Relaxed structures: Zn7S6Se

One point defect at a time was put into Zn7S6Se: S vacancy (site 5 of 6); Zn vacancy (site 3 of 7); S interstitial. The perfect cell has 28 atoms. Its lattice was held, and the atoms relaxed.

Zn7S6Se (Cm), relaxed in r2SCAN:
{"group": "Cm", "cell": {"a": 12.729, "b": 3.84, "c": 11.508, "beta": 95.72}, "sites": [["S", "2a", 0.0362, 0.5, 0.8939], ["S", "2a", 0.1089, 0, 0.176], ["S", "2a", 0.177, 0.5, 0.4671], ["S", "2a", 0.2489, 0, 0.749], ["S", "2a", 0.3215, 0.5, 0.0305], ["S", "2a", 0.464, 0.5, 0.6126], ["Se", "2a", 0.3935, 0, 0.3208], ["Zn", "2a", 0.0003, 0, 0.9994], ["Zn", "2a", 0.0789, 0.5, 0.2843], ["Zn", "2a", 0.1405, 0, 0.5722], ["Zn", "2a", 0.2132, 0.5, 0.8544], ["Zn", "2a", 0.2841, 0, 0.1345], ["Zn", "2a", 0.3553, 0.5, 0.4376], ["Zn", "2a", 0.4278, 0, 0.7177]]}

Zn7S6Se (Cm), relaxed in PBEsol:
{"group": "Cm", "cell": {"a": 12.653, "b": 3.814, "c": 11.446, "beta": 95.76}, "sites": [["S", "2a", 0.0363, 0.5, 0.8939], ["S", "2a", 0.1088, 0, 0.176], ["S", "2a", 0.1769, 0.5, 0.4671], ["S", "2a", 0.2489, 0, 0.7489], ["S", "2a", 0.3215, 0.5, 0.0304], ["S", "2a", 0.464, 0.5, 0.6127], ["Se", "2a", 0.3936, 0, 0.3206], ["Zn", "2a", 0.0003, 0, 0.9995], ["Zn", "2a", 0.0791, 0.5, 0.2843], ["Zn", "2a", 0.1404, 0, 0.5722], ["Zn", "2a", 0.2131, 0.5, 0.8543], ["Zn", "2a", 0.284, 0, 0.1343], ["Zn", "2a", 0.3553, 0.5, 0.4379], ["Zn", "2a", 0.4277, 0, 0.7178]]}

A neutral S vacancy (site 5 of 6) in Zn7S6Se (Cm), 28-atom cell, relaxed in r2SCAN:
27
Lattice="-6.3643 1.92 -0.0027 0 7.6802 0 1.1523 3.8401 -11.4503" pbc="T T T"
Zn -5.186 9.637 -11.438
S -1.225 11.44 -11.308
S -1.157 7.676 -11.102
Zn -1.765 5.659 -9.998
Zn -1.776 9.641 -9.93
S -4.04 5.771 -9.456
S -4.044 9.655 -9.383
Zn -4.539 7.688 -8.176
Zn -4.523 11.603 -8.084
Se -0.598 5.768 -7.837
Se -0.59 9.656 -7.783
Zn -1.248 7.706 -6.5
Zn -1.215 3.892 -6.414
S -3.524 7.716 -6.068
S -3.498 4.034 -5.952
Zn -4.063 9.696 -4.953
S -0.035 7.74 -4.482
S 0.006 3.896 -4.415
Zn -3.858 5.969 -4.377
Zn -0.614 1.978 -3.254
Zn -0.452 5.828 -3.274
S -2.92 9.536 -2.909
Zn -3.403 7.216 -2.139
Zn -3.597 3.478 -1.493
S -5.745 7.663 -1.255
S -5.824 3.839 -1.205
Zn -0.051 7.623 -0.008

A neutral S vacancy (site 5 of 6) in Zn7S6Se (Cm), 28-atom cell, relaxed in PBEsol:
27
Lattice="-6.3266 1.9072 -0.0006 0 7.6288 0 1.1492 3.8144 -11.3884" pbc="T T T"
S -1.192 11.358 -11.252
S -1.119 7.622 -11.033
Zn -1.731 5.618 -9.943
Zn -1.747 9.572 -9.874
S -3.999 5.725 -9.413
S -4.003 9.589 -9.333
Zn -4.505 7.63 -8.143
Zn -4.477 11.521 -8.041
Se -0.586 5.727 -7.785
Se -0.57 9.6 -7.734
Zn -1.218 7.664 -6.45
Zn -1.182 3.866 -6.344
S -3.493 7.666 -6.039
S -3.472 3.993 -5.909
Zn -4.068 9.614 -4.902
Zn -3.846 5.923 -4.424
S -0.049 7.673 -4.437
S 0.008 3.93 -4.344
Zn -0.585 1.978 -3.26
Zn -0.79 5.823 -3.199
S -2.883 9.46 -2.896
Zn -3.332 7.189 -2.113
Zn -3.56 3.435 -1.468
S -5.709 7.598 -1.317
S -5.775 3.812 -1.202
Zn -6.272 5.773 -0.004
Zn -0.014 7.545 -0.037

A neutral Zn vacancy (site 3 of 7) in Zn7S6Se (Cm), 28-atom cell, relaxed in r2SCAN:
27
Lattice="-6.3643 1.92 -0.0027 0 7.6802 0 1.1523 3.8401 -11.4503" pbc="T T T"
S -1.157 7.68 -11.103
S -1.152 11.519 -11.101
Zn -1.757 5.76 -9.91
Zn -1.754 9.6 -9.913
S -4.036 5.762 -9.428
S -4.038 9.605 -9.443
Zn -4.498 7.689 -8.148
Zn -4.493 11.517 -8.147
Se -0.57 5.758 -7.768
Se -0.572 9.614 -7.766
Zn -1.255 7.681 -6.398
Zn -1.236 3.848 -6.345
S -3.51 3.856 -6.079
S -3.505 7.682 -6.087
Zn -4.069 9.604 -4.929
S 0.015 3.842 -4.441
S -0.009 7.674 -4.433
Zn -0.593 1.957 -3.274
Zn -0.631 5.715 -3.255
S -2.914 5.752 -2.922
S -2.909 9.594 -2.872
Zn -3.472 3.884 -1.72
Zn -3.459 7.624 -1.72
S -5.778 3.835 -1.23
S -5.769 7.678 -1.233
Zn -6.357 5.76 -0.032
Zn -6.349 9.594 -0.023

A neutral Zn vacancy (site 3 of 7) in Zn7S6Se (Cm), 28-atom cell, relaxed in PBEsol:
27
Lattice="-6.3266 1.9072 -0.0006 0 7.6288 0 1.1492 3.8144 -11.3884" pbc="T T T"
S -1.147 7.63 -11.046
S -1.142 11.44 -11.048
Zn -1.745 5.719 -9.859
Zn -1.742 9.536 -9.859
S -4.012 5.723 -9.373
S -4.013 9.543 -9.382
Zn -4.464 7.638 -8.094
Zn -4.463 11.442 -8.088
Se -0.564 5.717 -7.725
Se -0.571 9.553 -7.718
Zn -1.253 7.629 -6.358
Zn -1.234 3.824 -6.297
S -3.498 3.862 -6.02
S -3.493 7.603 -6.033
Zn -4.038 9.541 -4.912
S 0.051 3.817 -4.423
S -0.004 7.621 -4.408
Zn -0.587 1.949 -3.26
Zn -0.63 5.671 -3.239
S -2.909 5.71 -2.943
S -2.888 9.53 -2.861
Zn -3.447 3.862 -1.715
Zn -3.435 7.565 -1.719
S -5.74 3.81 -1.223
S -5.733 7.625 -1.229
Zn -6.318 5.722 -0.026
Zn -6.31 9.529 -0.021

A neutral S interstitial in Zn7S6Se (Cm), 28-atom cell, relaxed in r2SCAN:
29
Lattice="-6.3643 1.92 -0.0027 0 7.6802 0 1.1523 3.8401 -11.4503" pbc="T T T"
S -1.233 11.435 -11.187
S -1.165 7.675 -11.082
Zn -1.856 5.705 -10.1
Zn -1.772 9.568 -9.922
S -4.104 5.632 -9.656
S -4.055 9.563 -9.522
Zn -4.732 7.568 -8.618
Zn -4.534 11.486 -8.284
Se -0.757 5.687 -7.95
Se -0.528 9.624 -7.855
Zn -0.761 7.632 -6.558
Zn -1.238 3.803 -6.481
S -4.469 7.352 -6.38
S -3.53 3.782 -6.18
S -2.727 7.914 -5.447
Zn -4.329 5.528 -4.916
Zn -3.895 9.76 -4.676
S -0.222 3.705 -4.415
S 0.168 7.64 -4.394
Zn -0.695 5.719 -3.35
Zn -0.643 1.796 -3.187
S -3.02 5.703 -2.955
S -2.887 1.94 -2.626
Zn -3.593 7.601 -1.735
Zn -3.515 3.899 -1.596
S -5.883 7.599 -1.34
S -5.807 3.796 -1.209
Zn -0.103 7.582 -0.165
Zn -0.041 3.812 -0.074

A neutral S interstitial in Zn7S6Se (Cm), 28-atom cell, relaxed in PBEsol:
29
Lattice="-6.3266 1.9072 -0.0006 0 7.6288 0 1.1492 3.8144 -11.3884" pbc="T T T"
S -1.217 11.355 -11.134
S -1.153 7.621 -11.019
Zn -1.832 5.659 -10.049
Zn -1.76 9.505 -9.872
S -4.066 5.584 -9.6
S -4.028 9.499 -9.476
Zn -4.679 7.511 -8.571
Zn -4.505 11.4 -8.235
Se -0.734 5.639 -7.907
Se -0.527 9.564 -7.812
Zn -0.766 7.581 -6.531
Zn -1.223 3.778 -6.433
S -4.487 7.353 -6.332
S -3.505 3.763 -6.147
S -2.704 7.828 -5.379
Zn -4.295 5.51 -4.899
Zn -3.874 9.693 -4.657
S -0.212 3.684 -4.384
S 0.156 7.593 -4.376
Zn -0.694 5.686 -3.332
Zn -0.645 1.783 -3.17
S -3.001 5.662 -2.941
S -2.874 1.927 -2.612
Zn -3.572 7.547 -1.729
Zn -3.496 3.874 -1.584
S -5.846 7.548 -1.334
S -5.773 3.769 -1.202
Zn -0.096 7.53 -0.163
Zn -0.041 3.786 -0.078
